Relaxed structures: Rh4Cu

In Rh4Cu, a fraction x of the Cu atoms was replaced by Au. Every composition used one cell of 10 atoms with 2 of these sites, and the atoms and the lattice relaxed.

Rh4Cu (I4/m), relaxed in rMS-RPBEl (VASP):
{"group": "I4/m", "cell": {"a": 5.953, "c": 3.762}, "sites": [["Cu", "2a", 0, 0, 0], ["Rh", "8h", 0.102, 0.6996, 0.5]]}

Rh4Cu (I4/m), relaxed in HSE06 (our DFT code):
{"group": "I4/m", "cell": {"a": 5.926, "c": 3.765}, "sites": [["Cu", "2a", 0, 0, 0], ["Rh", "8h", 0.1015, 0.6991, 0.5]]}

Rh8CuAu (P4/m), relaxed in PBEsol (our DFT code):
{"group": "P4/m", "cell": {"a": 6.004, "c": 3.791}, "sites": [["Au", "1a", 0, 0, 0], ["Cu", "1d", 0.5, 0.5, 0.5], ["Rh", "4j", 0.2026, 0.5967, 0], ["Rh", "4k", 0.1047, 0.3095, 0.5]]}

Rh8CuAu (P4/m), relaxed in rMS-RPBEl (VASP):
{"group": "P4/m", "cell": {"a": 6.026, "c": 3.813}, "sites": [["Au", "1a", 0, 0, 0], ["Cu", "1d", 0.5, 0.5, 0.5], ["Rh", "4j", 0.2026, 0.5971, 0], ["Rh", "4k", 0.1046, 0.3092, 0.5]]}

Rh8CuAu (P4/m), relaxed in HSE06 (our DFT code):
{"group": "P4/m", "cell": {"a": 6.008, "c": 3.809}, "sites": [["Au", "1a", 0, 0, 0], ["Cu", "1d", 0.5, 0.5, 0.5], ["Rh", "4j", 0.2021, 0.5964, 0], ["Rh", "4k", 0.1039, 0.3123, 0.5]]}

Rh4Au (I4/m), relaxed in r2SCAN (our DFT code):
{"group": "I4/m", "cell": {"a": 6.116, "c": 3.86}, "sites": [["Au", "2a", 0, 0, 0], ["Rh", "8h", 0.0977, 0.6932, 0.5]]}

Rh4Au (I4/m), relaxed in PBEsol (our DFT code):
{"group": "I4/m", "cell": {"a": 6.077, "c": 3.837}, "sites": [["Au", "2a", 0, 0, 0], ["Rh", "8h", 0.098, 0.6938, 0.5]]}

Rh4Au (I4/m), relaxed in HSE06 (our DFT code):
{"group": "I4/m", "cell": {"a": 6.092, "c": 3.846}, "sites": [["Au", "2a", 0, 0, 0], ["Rh", "8h", 0.0964, 0.6911, 0.5]]}
